Relaxed structures: MgCd4O5

Films of MgCd4O5 with (001) faces were cut to different thicknesses. Each has the bulk's composition, and bare surfaces. The in-plane lattice was held at the bulk's, and all atoms relaxed.

MgCd4O5 (I4/m), relaxed in PBEsol:
{"group": "I4/m", "cell": {"a": 7.298, "c": 4.609}, "sites": [["Cd", "8h", 0.0973, 0.7013, 0.5], ["Mg", "2a", 0, 0, 0], ["O", "2b", 0, 0, 0.5], ["O", "8h", 0.0881, 0.7187, 0]]}

The (001) surface of MgCd4O5 (I4/m), 4.6 Å film, relaxed in HSE06:
20
Lattice="7.3146 0 0 0 7.3146 0 0 0 15.3048" pbc="T T F"
O 0 0 6.547
Cd 2.214 0.745 6.49
O 4.325 1.574 6.492
Cd 6.57 2.214 6.49
O 1.574 2.99 6.492
O 5.741 4.325 6.492
Cd 0.745 5.1 6.49
O 2.99 5.741 6.492
Cd 5.1 6.57 6.49
Mg 3.657 3.657 6.675
Mg 0 0 8.63
O 2.083 0.668 8.813
Cd 4.402 1.443 8.815
O 6.647 2.083 8.813
Cd 1.443 2.912 8.815
O 3.657 3.657 8.758
Cd 5.872 4.402 8.815
O 0.668 5.231 8.813
Cd 2.912 5.872 8.815
O 5.231 6.647 8.813

The (001) surface of MgCd4O5 (I4/m), 4.6 Å film, relaxed in PBEsol:
20
Lattice="7.2982 0 0 0 7.2982 0 0 0 15.3048" pbc="T T F"
Cd 2.209 0.727 6.498
O 4.322 1.569 6.482
Cd 6.571 2.209 6.498
O 1.569 2.977 6.482
O 5.729 4.322 6.482
Cd 0.727 5.089 6.498
O 2.977 5.729 6.482
Cd 5.089 6.571 6.498
O 0 0 6.558
Mg 3.649 3.649 6.655
Mg 0 0 8.649
O 3.649 3.649 8.747
O 2.08 0.673 8.823
Cd 4.376 1.44 8.806
O 6.626 2.08 8.823
Cd 1.44 2.922 8.806
Cd 5.858 4.376 8.806
O 0.673 5.218 8.823
Cd 2.922 5.858 8.806
O 5.218 6.626 8.823

The (001) surface of MgCd4O5 (I4/m), 4.6 Å film, relaxed in r2SCAN:
20
Lattice="7.3147 0 0 0 7.3147 0 0 0 15.3048" pbc="T T F"
Cd 2.214 0.734 6.487
O 4.329 1.577 6.487
Cd 6.581 2.214 6.487
O 1.577 2.985 6.487
O 5.738 4.329 6.487
Cd 0.734 5.1 6.487
O 2.985 5.738 6.487
Cd 5.1 6.581 6.487
O 0 0 6.56
Mg 3.657 3.657 6.656
Mg 0 0 8.649
O 3.657 3.657 8.745
O 2.081 0.672 8.818
Cd 4.391 1.443 8.818
O 6.643 2.081 8.818
Cd 1.443 2.924 8.818
Cd 5.872 4.391 8.818
O 0.672 5.234 8.818
Cd 2.924 5.872 8.818
O 5.234 6.643 8.818

The (001) surface of MgCd4O5 (I4/m), 6.9 Å film, relaxed in HSE06:
30
Lattice="7.3146 0 0 0 7.3146 0 0 0 17.6096" pbc="T T F"
Cd 2.194 0.747 6.488
O 4.302 1.574 6.498
Cd 6.568 2.194 6.488
O 1.574 3.012 6.498
O 5.741 4.302 6.498
Cd 0.747 5.121 6.488
O 3.012 5.741 6.498
Cd 5.121 6.568 6.488
O 0 0 6.556
Mg 3.657 3.657 6.693
Mg 0 0 8.805
O 2.052 0.67 8.805
Cd 4.385 1.438 8.805
O 6.645 2.052 8.805
Cd 1.438 2.929 8.805
O 3.657 3.657 8.805
Cd 5.877 4.385 8.805
O 0.67 5.262 8.805
Cd 2.929 5.877 8.805
O 5.262 6.645 8.805
Mg 3.657 3.657 10.917
O 0 0 11.054
Cd 2.194 0.747 11.122
O 4.302 1.574 11.112
Cd 6.568 2.194 11.122
O 1.574 3.012 11.112
O 5.741 4.302 11.112
Cd 0.747 5.121 11.122
O 3.012 5.741 11.112
Cd 5.121 6.568 11.122

The (001) surface of MgCd4O5 (I4/m), 6.9 Å film, relaxed in PBEsol:
30
Lattice="7.2982 0 0 0 7.2982 0 0 0 17.6096" pbc="T T F"
Cd 2.192 0.729 6.492
O 4.3 1.567 6.495
Cd 6.57 2.192 6.492
O 1.567 2.998 6.495
O 5.731 4.3 6.495
Cd 0.729 5.106 6.492
O 2.998 5.731 6.495
Cd 5.106 6.57 6.492
O 0 0 6.573
Mg 3.649 3.649 6.688
Mg 0 0 8.805
O 2.048 0.674 8.805
Cd 4.366 1.432 8.805
O 6.624 2.048 8.805
Cd 1.432 2.933 8.805
O 3.649 3.649 8.805
Cd 5.866 4.366 8.805
O 0.674 5.25 8.805
Cd 2.933 5.866 8.805
O 5.25 6.624 8.805
Mg 3.649 3.649 10.921
O 0 0 11.037
Cd 2.192 0.729 11.117
O 4.3 1.567 11.115
Cd 6.57 2.192 11.117
O 1.567 2.998 11.115
O 5.731 4.3 11.115
Cd 0.729 5.106 11.117
O 2.998 5.731 11.115
Cd 5.106 6.57 11.117

The (001) surface of MgCd4O5 (I4/m), 6.9 Å film, relaxed in r2SCAN:
30
Lattice="7.3147 0 0 0 7.3147 0 0 0 17.6096" pbc="T T F"
Cd 2.196 0.735 6.484
O 4.309 1.577 6.492
Cd 6.58 2.196 6.484
O 1.577 3.006 6.492
O 5.737 4.309 6.492
Cd 0.735 5.118 6.484
O 3.006 5.737 6.492
Cd 5.118 6.58 6.484
O 0 0 6.571
Mg 3.657 3.657 6.68
Mg 0 0 8.805
O 2.052 0.673 8.805
Cd 4.379 1.437 8.805
O 6.642 2.052 8.805
Cd 1.437 2.935 8.805
O 3.657 3.657 8.805
Cd 5.878 4.379 8.805
O 0.673 5.263 8.805
Cd 2.935 5.878 8.805
O 5.263 6.642 8.805
Mg 3.657 3.657 10.929
O 0 0 11.038
Cd 2.196 0.735 11.126
O 4.309 1.577 11.118
Cd 6.58 2.196 11.126
O 1.577 3.006 11.118
O 5.737 4.309 11.118
Cd 0.735 5.118 11.126
O 3.006 5.737 11.118
Cd 5.118 6.58 11.126

The (001) surface of MgCd4O5 (I4/m), 9.2 Å film, relaxed in HSE06:
40
Lattice="7.3146 0 0 0 7.3146 0 0 0 19.9145" pbc="T T F"
Cd 2.199 0.74 6.486
O 4.309 1.571 6.489
Cd 6.575 2.199 6.486
O 1.571 3.005 6.489
O 5.744 4.309 6.489
Cd 0.74 5.116 6.486
O 3.005 5.744 6.489
Cd 5.116 6.575 6.486
O 0 0 6.56
Mg 3.657 3.657 6.678
Mg 0 0 8.78
O 2.054 0.651 8.806
Cd 4.384 1.462 8.803
O 6.663 2.054 8.806
Cd 1.462 2.93 8.803
O 3.657 3.657 8.778
Cd 5.853 4.384 8.803
O 0.651 5.26 8.806
Cd 2.93 5.853 8.803
O 5.26 6.663 8.806
O 0 0 11.136
Cd 2.196 0.727 11.111
O 4.309 1.603 11.108
Cd 6.588 2.196 11.111
O 1.603 3.006 11.108
Mg 3.657 3.657 11.134
O 5.712 4.309 11.108
Cd 0.727 5.119 11.111
O 3.006 5.712 11.108
Cd 5.119 6.588 11.111
Mg 0 0 13.236
O 2.087 0.652 13.425
Cd 4.397 1.459 13.429
O 6.663 2.087 13.425
Cd 1.459 2.918 13.429
O 3.657 3.657 13.354
Cd 5.856 4.397 13.429
O 0.652 5.228 13.425
Cd 2.918 5.856 13.429
O 5.228 6.663 13.425

The (001) surface of MgCd4O5 (I4/m), 9.2 Å film, relaxed in PBEsol:
40
Lattice="7.2982 0 0 0 7.2982 0 0 0 19.9145" pbc="T T F"
Cd 2.194 0.723 6.497
O 4.304 1.566 6.49
Cd 6.575 2.194 6.497
O 1.566 2.994 6.49
O 5.732 4.304 6.49
Cd 0.723 5.104 6.497
O 2.994 5.732 6.49
Cd 5.104 6.575 6.497
O 0 0 6.582
Mg 3.649 3.649 6.679
Mg 0 0 8.806
O 2.05 0.657 8.812
Cd 4.365 1.453 8.802
O 6.641 2.05 8.812
Cd 1.453 2.933 8.802
O 3.649 3.649 8.794
Cd 5.845 4.365 8.802
O 0.657 5.248 8.812
Cd 2.933 5.845 8.802
O 5.248 6.641 8.812
O 0 0 11.121
Cd 2.196 0.716 11.113
O 4.306 1.599 11.102
Cd 6.582 2.196 11.113
O 1.599 2.992 11.102
Mg 3.649 3.649 11.109
O 5.7 4.306 11.102
Cd 0.716 5.102 11.113
O 2.992 5.7 11.102
Cd 5.102 6.582 11.113
Mg 0 0 13.235
O 3.649 3.649 13.332
O 2.083 0.655 13.425
Cd 4.372 1.455 13.417
O 6.643 2.083 13.425
Cd 1.455 2.926 13.417
Cd 5.843 4.372 13.417
O 0.655 5.215 13.425
Cd 2.926 5.843 13.417
O 5.215 6.643 13.425

The (001) surface of MgCd4O5 (I4/m), 9.2 Å film, relaxed in r2SCAN:
40
Lattice="7.3147 0 0 0 7.3147 0 0 0 19.9145" pbc="T T F"
Cd 2.199 0.73 6.481
O 4.314 1.575 6.483
Cd 6.585 2.199 6.481
O 1.575 3.001 6.483
O 5.74 4.314 6.483
Cd 0.73 5.115 6.481
O 3.001 5.74 6.483
Cd 5.115 6.585 6.481
O 0 0 6.572
Mg 3.657 3.657 6.666
Mg 0 0 8.789
O 2.052 0.655 8.805
Cd 4.378 1.459 8.802
O 6.66 2.052 8.805
Cd 1.459 2.937 8.802
O 3.657 3.657 8.78
Cd 5.856 4.378 8.802
O 0.655 5.263 8.805
Cd 2.937 5.856 8.802
O 5.263 6.66 8.805
O 0 0 11.134
Cd 2.198 0.721 11.113
O 4.312 1.606 11.109
Cd 6.594 2.198 11.113
O 1.606 3.002 11.109
Mg 3.657 3.657 11.126
O 5.709 4.312 11.109
Cd 0.721 5.116 11.113
O 3.002 5.709 11.109
Cd 5.116 6.594 11.113
Mg 0 0 13.249
O 3.657 3.657 13.343
O 2.082 0.656 13.431
Cd 4.387 1.458 13.433
O 6.658 2.082 13.431
Cd 1.458 2.928 13.433
Cd 5.857 4.387 13.433
O 0.656 5.232 13.431
Cd 2.928 5.857 13.433
O 5.232 6.658 13.431
